Relaxed structures: Zr3TiO8

In Zr3TiO8, a fraction x of the Zr atoms was replaced by Hf. Every composition used one cell of 12 atoms with 3 of these sites, and the atoms and the lattice relaxed.

Zr3TiO8 (I-42m), relaxed in PBEsol (VASP):
{"group": "I-42m", "cell": {"a": 5.025, "c": 10.382}, "sites": [["O", "8i", 0.2083, 0.2083, 0.6556], ["O", "8i", 0.2226, 0.2226, 0.9068], ["Ti", "2a", 0, 0, 0], ["Zr", "2b", 0, 0, 0.5], ["Zr", "4d", 0, 0.5, 0.25]]}

Zr3TiO8 (I-42m), relaxed in PBE (CP2K):
{"group": "I-42m", "cell": {"a": 5.082, "c": 10.576}, "sites": [["O", "8i", 0.2069, 0.2069, 0.6579], ["O", "8i", 0.2226, 0.2226, 0.9093], ["Ti", "2a", 0, 0, 0], ["Zr", "2b", 0, 0, 0.5], ["Zr", "4d", 0, 0.5, 0.25]]}

Hf3TiO8 (I-42m), relaxed in PBE (CP2K):
{"group": "I-42m", "cell": {"a": 5.019, "c": 10.451}, "sites": [["Hf", "2b", 0, 0, 0.5], ["Hf", "4d", 0, 0.5, 0.25], ["O", "8i", 0.2094, 0.2094, 0.6582], ["O", "8i", 0.2261, 0.2261, 0.909], ["Ti", "2a", 0, 0, 0]]}
